Relaxed structures: VNbO4

Films of VNbO4 with (100) faces were cut to different thicknesses. Each has the bulk's composition, and bare surfaces. The in-plane lattice was held at the bulk's, and all atoms relaxed.

VNbO4 (I-4m2), spin-polarized, relaxed in PBE (VASP):
{"group": "I-4m2", "cell": {"a": 3.885, "c": 9.845}, "sites": [["Nb", "2a", 0, 0, 0], ["O", "4e", 0, 0, 0.2048], ["O", "4f", 0, 0.5, 0.5403], ["V", "2d", 0, 0.5, 0.75]]}

The (100) surface of VNbO4 (I-4m2), 3.9 Å film, spin-polarized, relaxed in PBE (VASP):
12
Lattice="3.8845 0 0 0 9.8446 0 0 0 14.9422" pbc="T T F"
O 0 9.254 6.154
O 1.942 3.151 6.447
O 1.942 6.937 6.528
O 0 5.311 6.726
V 0 7.335 6.769
Nb 1.942 4.928 7.081
Nb 0 0.006 7.861
O 1.942 0.389 8.216
V 1.942 2.413 8.173
O 0 2.015 8.414
O 0 8.073 8.495
O 1.942 4.332 8.788

The (100) surface of VNbO4 (I-4m2), 5.8 Å film, spin-polarized, relaxed in PBE (VASP):
18
Lattice="3.8845 0 0 0 9.8446 0 0 0 16.8844" pbc="T T F"
O 0 5.248 6.053
O 1.942 7.002 6.163
Nb 1.942 4.978 6.534
O 1.942 3.116 6.567
V 0 7.213 6.704
O 0 9.113 6.903
Nb 0 0.269 8.442
O 1.942 0.726 8.442
O 0 2.292 8.442
V 1.942 2.636 8.442
O 1.942 4.895 8.442
O 0 6.905 8.442
O 0 9.113 9.982
V 0 7.213 10.181
O 1.942 3.116 10.317
Nb 1.942 4.978 10.35
O 1.942 7.002 10.721
O 0 5.248 10.832

The (100) surface of VNbO4 (I-4m2), 7.8 Å film, spin-polarized, relaxed in PBE (VASP):
24
Lattice="3.8845 0 0 0 9.8446 0 0 0 18.8267" pbc="T T F"
O 1.942 6.926 6.255
O 0 9.269 6.29
O 1.942 3.101 6.447
O 0 5.258 6.45
V 0 7.32 6.566
Nb 1.942 4.871 6.816
Nb 0 0.02 8.014
O 1.942 0.428 8.203
O 0 2.033 8.353
O 0 7.824 8.396
V 1.942 2.494 8.477
O 1.942 4.603 8.636
O 0 9.525 10.19
V 0 7.416 10.35
O 1.942 2.902 10.43
O 1.942 6.955 10.474
O 0 5.35 10.624
Nb 1.942 4.942 10.812
Nb 0 9.793 12.011
V 1.942 2.397 12.261
O 1.942 0.336 12.377
O 0 8.024 12.379
O 1.942 4.347 12.537
O 0 2.003 12.571
